Relaxed structures: AlB7N8

In AlB7N8, every N atom was replaced by P, As or Sb. Each began in the structure of AlB7N8, and the atoms and the lattice relaxed within its symmetry.

AlB7N8 (Pmm2), unstable to distortion according to a learned potential, relaxed in r2SCAN+D3(BJ) (VASP):
{"group": "Pmm2", "cell": {"a": 2.57, "b": 12.949, "c": 4.517}, "sites": [["Al", "1a", 0, 0, 0.1648], ["B", "1b", 0, 0.5, 0.1686], ["B", "1c", 0.5, 0, 0.6719], ["B", "1d", 0.5, 0.5, 0.6687], ["B", "2g", 0, 0.2481, 0.4972], ["B", "2h", 0.5, 0.2484, 0.9956], ["N", "1a", 0, 0, 0.8034], ["N", "1b", 0, 0.5, 0.8358], ["N", "1c", 0.5, 0, 0.378], ["N", "1d", 0.5, 0.5, 0.3357], ["N", "2g", 0, 0.2474, 0.1634], ["N", "2h", 0.5, 0.2492, 0.6637]]}

AlB7N8 (Pmm2), unstable to distortion according to a learned potential, relaxed in rev-vdW-DF2 (VASP):
{"group": "Pmm2", "cell": {"a": 2.582, "b": 12.887, "c": 4.539}, "sites": [["Al", "1a", 0, 0, 0.1649], ["B", "1b", 0, 0.5, 0.1683], ["B", "1c", 0.5, 0, 0.6726], ["B", "1d", 0.5, 0.5, 0.6683], ["B", "2g", 0, 0.2486, 0.4972], ["B", "2h", 0.5, 0.2489, 0.9956], ["N", "1a", 0, 0, 0.803], ["N", "1b", 0, 0.5, 0.8355], ["N", "1c", 0.5, 0, 0.3789], ["N", "1d", 0.5, 0.5, 0.3354], ["N", "2g", 0, 0.248, 0.1634], ["N", "2h", 0.5, 0.2497, 0.6637]]}

AlB7N8 (Pmm2), unstable to distortion according to a learned potential, relaxed in optB88-vdW (CP2K):
{"group": "Pmm2", "cell": {"a": 2.584, "b": 13.136, "c": 4.538}, "sites": [["Al", "1a", 0, 0, 0.1696], ["B", "1b", 0, 0.5, 0.1722], ["B", "1c", 0.5, 0, 0.6763], ["B", "1d", 0.5, 0.5, 0.6723], ["B", "2g", 0, 0.25, 0.493], ["B", "2h", 0.5, 0.2502, 0.9916], ["N", "1a", 0, 0, 0.8092], ["N", "1b", 0, 0.5, 0.8394], ["N", "1c", 0.5, 0, 0.3811], ["N", "1d", 0.5, 0.5, 0.3393], ["N", "2g", 0, 0.2493, 0.1594], ["N", "2h", 0.5, 0.2511, 0.6595]]}

AlB7P8 (Pmm2), unstable to distortion according to a learned potential, relaxed in r2SCAN+D3(BJ) (VASP):
{"group": "Pmm2", "cell": {"a": 3.271, "b": 14.54, "c": 5.753}, "sites": [["Al", "1a", 0, 0, 0.1533], ["B", "1b", 0, 0.5, 0.1707], ["B", "1c", 0.5, 0, 0.6694], ["B", "1d", 0.5, 0.5, 0.6707], ["B", "2g", 0, 0.2476, 0.4996], ["B", "2h", 0.5, 0.2477, 0.9987], ["P", "1a", 0, 0, 0.7941], ["P", "1b", 0, 0.5, 0.8383], ["P", "1c", 0.5, 0, 0.3685], ["P", "1d", 0.5, 0.5, 0.3381], ["P", "2g", 0, 0.2461, 0.1666], ["P", "2h", 0.5, 0.2485, 0.6668]]}

AlB7P8 (Pmm2), unstable to distortion according to a learned potential, relaxed in rev-vdW-DF2 (VASP):
{"group": "Pmm2", "cell": {"a": 3.289, "b": 14.174, "c": 5.784}, "sites": [["Al", "1a", 0, 0, 0.1528], ["B", "1b", 0, 0.5, 0.1697], ["B", "1c", 0.5, 0, 0.6691], ["B", "1d", 0.5, 0.5, 0.6698], ["B", "2g", 0, 0.2477, 0.5003], ["B", "2h", 0.5, 0.2479, 0.9993], ["P", "1a", 0, 0, 0.7933], ["P", "1b", 0, 0.5, 0.8374], ["P", "1c", 0.5, 0, 0.3686], ["P", "1d", 0.5, 0.5, 0.3372], ["P", "2g", 0, 0.2459, 0.1673], ["P", "2h", 0.5, 0.2489, 0.6675]]}

AlB7P8 (Pmm2), unstable to distortion according to a learned potential, relaxed in optB88-vdW (CP2K):
{"group": "Pmm2", "cell": {"a": 3.292, "b": 14.513, "c": 5.785}, "sites": [["Al", "1a", 0, 0, 0.155], ["B", "1b", 0, 0.5, 0.1706], ["B", "1c", 0.5, 0, 0.6699], ["B", "1d", 0.5, 0.5, 0.6706], ["B", "2g", 0, 0.2489, 0.4991], ["B", "2h", 0.5, 0.2492, 0.9983], ["P", "1a", 0, 0, 0.7961], ["P", "1b", 0, 0.5, 0.8381], ["P", "1c", 0.5, 0, 0.3689], ["P", "1d", 0.5, 0.5, 0.3379], ["P", "2g", 0, 0.2475, 0.1661], ["P", "2h", 0.5, 0.2499, 0.6663]]}

AlB7As8 (Pmm2), unstable to distortion according to a learned potential, relaxed in r2SCAN+D3(BJ) (VASP):
{"group": "Pmm2", "cell": {"a": 3.437, "b": 14.939, "c": 6.032}, "sites": [["Al", "1a", 0, 0, 0.1553], ["As", "1a", 0, 0, 0.7981], ["As", "1b", 0, 0.5, 0.8372], ["As", "1c", 0.5, 0, 0.3647], ["As", "1d", 0.5, 0.5, 0.337], ["As", "2g", 0, 0.2459, 0.1671], ["As", "2h", 0.5, 0.2488, 0.6673], ["B", "1b", 0, 0.5, 0.1696], ["B", "1c", 0.5, 0, 0.6679], ["B", "1d", 0.5, 0.5, 0.6697], ["B", "2g", 0, 0.248, 0.5], ["B", "2h", 0.5, 0.2483, 0.9992]]}

AlB7As8 (Pmm2), unstable to distortion according to a learned potential, relaxed in rev-vdW-DF2 (VASP):
{"group": "Pmm2", "cell": {"a": 3.466, "b": 14.618, "c": 6.083}, "sites": [["Al", "1a", 0, 0, 0.153], ["As", "1a", 0, 0, 0.7954], ["As", "1b", 0, 0.5, 0.8391], ["As", "1c", 0.5, 0, 0.3631], ["As", "1d", 0.5, 0.5, 0.3389], ["As", "2g", 0, 0.2452, 0.1672], ["As", "2h", 0.5, 0.2501, 0.6674], ["B", "1b", 0, 0.5, 0.1715], ["B", "1c", 0.5, 0, 0.6659], ["B", "1d", 0.5, 0.5, 0.6716], ["B", "2g", 0, 0.248, 0.5002], ["B", "2h", 0.5, 0.2483, 0.9992]]}

AlB7As8 (Pmm2), unstable to distortion according to a learned potential, relaxed in optB88-vdW (CP2K):
{"group": "Pmm2", "cell": {"a": 3.475, "b": 14.985, "c": 6.094}, "sites": [["Al", "1a", 0, 0, 0.1568], ["As", "1a", 0, 0, 0.7995], ["As", "1b", 0, 0.5, 0.8373], ["As", "1c", 0.5, 0, 0.3656], ["As", "1d", 0.5, 0.5, 0.3371], ["As", "2g", 0, 0.2445, 0.1663], ["As", "2h", 0.5, 0.2497, 0.6666], ["B", "1b", 0, 0.5, 0.1698], ["B", "1c", 0.5, 0, 0.6685], ["B", "1d", 0.5, 0.5, 0.6699], ["B", "2g", 0, 0.2489, 0.4995], ["B", "2h", 0.5, 0.2493, 0.9986]]}

AlB7Sb8 (Pmm2), unstable to distortion according to a learned potential, relaxed in rev-vdW-DF2 (VASP):
{"group": "Pmm2", "cell": {"a": 3.814, "b": 14.992, "c": 6.689}, "sites": [["Al", "1a", 0, 0, 0.1534], ["B", "1b", 0, 0.5, 0.1689], ["B", "1c", 0.5, 0, 0.6671], ["B", "1d", 0.5, 0.5, 0.669], ["B", "2g", 0, 0.254, 0.5005], ["B", "2h", 0.5, 0.2551, 0.0012], ["Sb", "1a", 0, 0, 0.7971], ["Sb", "1b", 0, 0.5, 0.8369], ["Sb", "1c", 0.5, 0, 0.3615], ["Sb", "1d", 0.5, 0.5, 0.3361], ["Sb", "2g", 0, 0.2363, 0.1677], ["Sb", "2h", 0.5, 0.2461, 0.6689]]}

AlB7Sb8 (Pmm2), unstable to distortion according to a learned potential, relaxed in optB88-vdW (CP2K):
{"group": "Pmm2", "cell": {"a": 3.831, "b": 15.582, "c": 6.709}, "sites": [["Al", "1a", 0, 0, 0.157], ["B", "1b", 0, 0.5, 0.17], ["B", "1c", 0.5, 0, 0.6686], ["B", "1d", 0.5, 0.5, 0.67], ["B", "2g", 0, 0.2582, 0.4987], ["B", "2h", 0.5, 0.259, 0.9996], ["Sb", "1a", 0, 0, 0.8014], ["Sb", "1b", 0, 0.5, 0.8376], ["Sb", "1c", 0.5, 0, 0.3625], ["Sb", "1d", 0.5, 0.5, 0.3371], ["Sb", "2g", 0, 0.2368, 0.1658], ["Sb", "2h", 0.5, 0.2442, 0.6671]]}
